Pb3SnSeTe3 (R3m)

The starting structure is that of PbTe (Fm-3m), with 1/4 of the Te replaced by Se and 1/4 of the Pb replaced by Sn in one ordered arrangement.

How was it computed?
Our DFT code relaxed the cell in PBEsol, with our DFT code's soft PAW datasets, plane waves to 420 eV, Gaussian smearing of 0.1 eV. That geometry also served for the hybrid HSE06 (our DFT code). A copy was also relaxed with the machine-learned potential MACE-MPA-0.

Computing times, on virtual CPUs of a shared AMD EPYC server
Method | k-points | One run
PBEsol (our DFT code) | 10×10×10 | 3.9 min on 1 CPU
r2SCAN (our DFT code) | 10×10×10 | 2.1 min on 2 CPUs
mTASK (VASP) | 10×10×10 | not given
HISS (our DFT code) | 5×5×5 | 76 s on 6 CPUs
HSE06 (our DFT code) | 5×5×5 | 2.4 min on 6 CPUs
MACE-MPA-0 | n/a | under 1 s on 1 CPU
One run is the wall time to compute the 8-atom cell from scratch, at fixed geometry with those k-points, plus any analysis of its bands, orbitals and charges, which differs between methods.

Spin-orbit coupling is left out of the properties listed below, though the crystal holds Pb and Te.

Where are the atoms?
data_Pb3SnSeTe3
_symmetry_space_group_name_H-M 'R3m'
_symmetry_Int_Tables_number 160
_cell_length_a 4.467
_cell_length_b 4.467
_cell_length_c 43.774
_cell_angle_alpha 90
_cell_angle_beta 90
_cell_angle_gamma 120
loop_
_atom_site_label
_atom_site_fract_x
_atom_site_fract_y
_atom_site_fract_z
Se1 0 0 0.7519
Sn1 0 0 0.1207
Te1 0 0 0.0033
Te2 0 0 0.2495
Te3 0 0 0.4955
Pb1 0 0 0.6264
Pb2 0 0 0.8725
Pb3 0 0 0.3802

Sn has 3 Se at 3.01 and 3 Te at 3.15 Å.

What does the calculation predict?
Method | Band gap (eV) | Formation energy (eV/atom) | Volume per atom (Å³) | Bulk modulus (GPa)
PBEsol | 0.31 | −0.386 | 31.52 | n/a
HSE06 | 0.71 | n/a | n/a | n/a
MACE-MPA-0 | n/a | −0.428 | 33.47 | 36

In PBEsol the gap is direct. mTASK in the program VASP disagrees on the band gap, giving 1.18 eV.

What is known of its stability?
At 0 K, MACE-MPA-0 finds no imaginary vibration in a supercell of 32 atoms.